EuRu2CGe (Cmcm)

The starting structure is that of GdRu2SiC (Cmcm), with Gd replaced by Eu, and Si replaced by Ge.

Method
VASP relaxed the atoms and the lattice in PBE+U, with PBE PAW potentials (C, Ge_d, Ru_pv, Eu), a 520 eV cutoff, Gaussian smearing of 0.1 eV, U = 6 eV on Eu f and 7×7×4 k-points along the computed cell's own vectors. The spins are collinear and spin–orbit coupling is left out, so no moment has an orbital part. An atom's moment is the part within a sphere round it, so the atoms' moments needn't add up to the cell's. In a test, a search of spin orders like the one below ended with antiparallel spins for three in four known antiferromagnets, and with parallel ones for seven in eight ferromagnets.

Computing times, on virtual CPUs of a shared Intel Xeon server
Method | k-points | Work | Runs | Total CPU time
PBE+U (VASP) | 7×7×4 | 1 cell of 10 atoms, relaxed | 7 | 63 h
A total includes any relaxation, mostly from another method's geometry, and further runs for band edges, spin states, other properties or references, whose cells and meshes can differ.

The PBE+U formation energy is against the pure elements, each relaxed by the same method, and has no fitted corrections. In a test on known compounds, such values lay typically 0.05 eV per atom from measured enthalpies, and over 0.18 in one case of ten. It doesn't show whether the crystal is stable against other compounds.

Structure
The crystal is orthorhombic (Cmcm). Its 10-atom cell in extended XYZ format, in Å:
10
Lattice="2.0425 -5.5341 0 2.0425 5.5341 0 0 0 7.3443" pbc="T T T"
C 2.042 0 0
C 2.042 0 3.672
Ge 2.042 2.996 1.836
Ge 2.042 -2.996 5.508
Ru 2.042 1.813 4.093
Ru 2.042 -1.813 0.421
Ru 2.042 -1.813 3.251
Ru 2.042 1.813 6.923
Eu 2.042 -5.007 1.836
Eu 2.042 5.007 5.508

Spin moments in μB, in the same order of atoms:
PBE+U: −0.01 −0.01 0.00 0.00 −0.05 −0.05 −0.05 −0.05 6.65 6.65

Results
Property | Method and value
Net spin moment of the 10-atom cell | PBE+U gives 13.82 μB
Formation energy | PBE+U gives −0.247 eV/atom
Volume | PBE+U gives 16.60 Å³ per atom

In PBE+U the state given has parallel spins, and no gap or one of under 0.1 eV. Its spins started with sizes of 7 μB on Eu. The crystal was first relaxed from a start with parallel spins, and two other patterns of signs were then tried at that geometry. The first state is the one given. The nearest other had antiparallel spins that cancel, and lay within 1 meV per atom of Eu of it, above or below. So small a difference leaves the true order open. The relaxation kept the symmetry of the atoms and their starting spins. Any distortions of under 0.02 Å were then averaged out.